Relaxed structures: BeCdGe2As4

In BeCdGe2As4, one Ge atom in 10 (site 1 of 2) was replaced by Si, Ga or Sb. All runs used one cell of 40 atoms, in which the atoms and the lattice relaxed.

BeCdGe2As4 (I-4), relaxed in r2SCAN+rVV10:
{"group": "I-4", "cell": {"a": 5.639, "c": 11.159}, "sites": [["As", "8g", 0.2252, 0.7506, 0.1151], ["Be", "2a", 0, 0, 0], ["Cd", "2d", 0, 0.5, 0.75], ["Ge", "2b", 0, 0, 0.5], ["Ge", "2c", 0, 0.5, 0.25]]}

Si substituting for Ge (site 1 of 2) in BeCdGe2As4 (I-4), 1 in 10, relaxed in r2SCAN:
{"group": "I-4", "cell": {"a": 12.638, "c": 11.182}, "sites": [["As", "8g", 0.0396, 0.3549, 0.6144], ["As", "8g", 0.0432, 0.8442, 0.3887], ["As", "8g", 0.0542, 0.8597, 0.8847], ["As", "8g", 0.0606, 0.3447, 0.1161], ["As", "8g", 0.241, 0.7541, 0.6159], ["Be", "2a", 0, 0, 0], ["Be", "8g", 0.101, 0.7012, 0.4998], ["Cd", "2c", 0, 0.5, 0.25], ["Cd", "8g", 0.0999, 0.1991, 0.7479], ["Ge", "2d", 0, 0.5, 0.75], ["Ge", "8g", 0.0993, 0.6998, 0.0003], ["Ge", "8g", 0.1001, 0.199, 0.2509], ["Si", "2b", 0, 0, 0.5]]}

Si substituting for Ge (site 1 of 2) in BeCdGe2As4 (I-4), 1 in 10, relaxed in PBEsol:
{"group": "I-4", "cell": {"a": 12.578, "c": 11.154}, "sites": [["As", "8g", 0.0386, 0.3538, 0.6142], ["As", "8g", 0.0442, 0.8434, 0.389], ["As", "8g", 0.0531, 0.8605, 0.8849], ["As", "8g", 0.0614, 0.3458, 0.1159], ["As", "8g", 0.2404, 0.7528, 0.6158], ["Be", "2a", 0, 0, 0], ["Be", "8g", 0.1011, 0.7013, 0.4997], ["Cd", "2c", 0, 0.5, 0.25], ["Cd", "8g", 0.0998, 0.199, 0.7477], ["Ge", "2d", 0, 0.5, 0.75], ["Ge", "8g", 0.0993, 0.6997, 0.0003], ["Ge", "8g", 0.1002, 0.199, 0.2509], ["Si", "2b", 0, 0, 0.5]]}

Si substituting for Ge (site 1 of 2) in BeCdGe2As4 (I-4), 1 in 10, relaxed in HSE06:
{"group": "I-4", "cell": {"a": 12.633, "c": 11.185}, "sites": [["As", "8g", 0.0395, 0.355, 0.6142], ["As", "8g", 0.0431, 0.844, 0.3888], ["As", "8g", 0.0544, 0.8598, 0.8849], ["As", "8g", 0.0607, 0.3446, 0.1159], ["As", "8g", 0.2409, 0.7542, 0.6157], ["Be", "2a", 0, 0, 0], ["Be", "8g", 0.1009, 0.7012, 0.4998], ["Cd", "2c", 0, 0.5, 0.25], ["Cd", "8g", 0.0999, 0.1991, 0.7479], ["Ge", "2d", 0, 0.5, 0.75], ["Ge", "8g", 0.0994, 0.6998, 0.0003], ["Ge", "8g", 0.1001, 0.1989, 0.2509], ["Si", "2b", 0, 0, 0.5]]}

Ga substituting for Ge (site 1 of 2) in BeCdGe2As4 (I-4), 1 in 10, relaxed in r2SCAN:
{"group": "I-4", "cell": {"a": 12.652, "c": 11.196}, "sites": [["As", "8g", 0.0406, 0.354, 0.6159], ["As", "8g", 0.0448, 0.8387, 0.3866], ["As", "8g", 0.055, 0.8605, 0.8836], ["As", "8g", 0.0592, 0.3455, 0.114], ["As", "8g", 0.2391, 0.7547, 0.6149], ["Be", "2a", 0, 0, 0], ["Be", "8g", 0.0993, 0.6996, 0.4984], ["Cd", "2c", 0, 0.5, 0.25], ["Cd", "8g", 0.1016, 0.1977, 0.7493], ["Ga", "2b", 0, 0, 0.5], ["Ge", "2d", 0, 0.5, 0.75], ["Ge", "8g", 0.0979, 0.2011, 0.2509], ["Ge", "8g", 0.1008, 0.7007, 0.9995]]}

Ga substituting for Ge (site 1 of 2) in BeCdGe2As4 (I-4), 1 in 10, relaxed in PBEsol:
{"group": "I-4", "cell": {"a": 12.588, "c": 11.172}, "sites": [["As", "8g", 0.0398, 0.3527, 0.6158], ["As", "8g", 0.0459, 0.8382, 0.3871], ["As", "8g", 0.0538, 0.8613, 0.8837], ["As", "8g", 0.0598, 0.3465, 0.1139], ["As", "8g", 0.2381, 0.7536, 0.6149], ["Be", "2a", 0, 0, 0], ["Be", "8g", 0.0993, 0.6993, 0.4987], ["Cd", "2c", 0, 0.5, 0.25], ["Cd", "8g", 0.1017, 0.1977, 0.7494], ["Ga", "2b", 0, 0, 0.5], ["Ge", "2d", 0, 0.5, 0.75], ["Ge", "8g", 0.0978, 0.201, 0.251], ["Ge", "8g", 0.101, 0.7008, 0.9995]]}

Ga substituting for Ge (site 1 of 2) in BeCdGe2As4 (I-4), 1 in 10, relaxed in HSE06:
{"group": "I-4", "cell": {"a": 12.63, "c": 11.234}, "sites": [["As", "8g", 0.0404, 0.354, 0.6157], ["As", "8g", 0.0448, 0.8381, 0.3868], ["As", "8g", 0.0552, 0.8606, 0.884], ["As", "8g", 0.0593, 0.3455, 0.1135], ["As", "8g", 0.2389, 0.7549, 0.6146], ["Be", "2a", 0, 0, 0], ["Be", "8g", 0.0992, 0.6993, 0.4986], ["Cd", "2c", 0, 0.5, 0.25], ["Cd", "8g", 0.1017, 0.1977, 0.7493], ["Ga", "2b", 0, 0, 0.5], ["Ge", "2d", 0, 0.5, 0.75], ["Ge", "8g", 0.0979, 0.2013, 0.2507], ["Ge", "8g", 0.1009, 0.7007, 0.9995]]}

Sb substituting for Ge (site 1 of 2) in BeCdGe2As4 (I-4), 1 in 10, spin-polarized, relaxed in r2SCAN:
{"group": "I-4", "cell": {"a": 12.741, "c": 11.248}, "sites": [["As", "8g", 0.0417, 0.3547, 0.617], ["As", "8g", 0.0495, 0.8263, 0.3749], ["As", "8g", 0.0564, 0.8611, 0.8848], ["As", "8g", 0.0588, 0.3471, 0.1122], ["As", "8g", 0.2379, 0.756, 0.6133], ["Be", "2a", 0, 0, 0], ["Be", "8g", 0.098, 0.6958, 0.5018], ["Cd", "2c", 0, 0.5, 0.25], ["Cd", "8g", 0.0999, 0.2019, 0.7549], ["Ge", "2d", 0, 0.5, 0.75], ["Ge", "8g", 0.1009, 0.2038, 0.247], ["Ge", "8g", 0.1014, 0.7009, 0.9993], ["Sb", "2b", 0, 0, 0.5]]}

Sb substituting for Ge (site 1 of 2) in BeCdGe2As4 (I-4), 1 in 10, spin-polarized, relaxed in PBEsol:
{"group": "I-4", "cell": {"a": 12.677, "c": 11.217}, "sites": [["As", "8g", 0.041, 0.3537, 0.6167], ["As", "8g", 0.0507, 0.826, 0.3753], ["As", "8g", 0.055, 0.8619, 0.8851], ["As", "8g", 0.06, 0.3481, 0.1124], ["As", "8g", 0.2372, 0.755, 0.613], ["Be", "2a", 0, 0, 0], ["Be", "8g", 0.098, 0.6961, 0.5022], ["Cd", "2c", 0, 0.5, 0.25], ["Cd", "8g", 0.1, 0.2021, 0.7548], ["Ge", "2d", 0, 0.5, 0.75], ["Ge", "8g", 0.101, 0.7009, 0.9995], ["Ge", "8g", 0.1011, 0.2034, 0.2472], ["Sb", "2b", 0, 0, 0.5]]}

Sb substituting for Ge (site 1 of 2) in BeCdGe2As4 (I-4), 1 in 10, spin-polarized, relaxed in r2SCAN+rVV10:
{"group": "I-4", "cell": {"a": 12.69, "c": 11.202}, "sites": [["As", "8g", 0.0418, 0.3546, 0.6171], ["As", "8g", 0.0498, 0.8259, 0.3748], ["As", "8g", 0.0564, 0.8613, 0.8849], ["As", "8g", 0.0588, 0.3472, 0.1119], ["As", "8g", 0.2376, 0.7559, 0.6132], ["Be", "2a", 0, 0, 0], ["Be", "8g", 0.0979, 0.6956, 0.5021], ["Cd", "2c", 0, 0.5, 0.25], ["Cd", "8g", 0.0998, 0.2018, 0.755], ["Ge", "2d", 0, 0.5, 0.75], ["Ge", "8g", 0.1009, 0.2039, 0.247], ["Ge", "8g", 0.1015, 0.7011, 0.9994], ["Sb", "2b", 0, 0, 0.5]]}
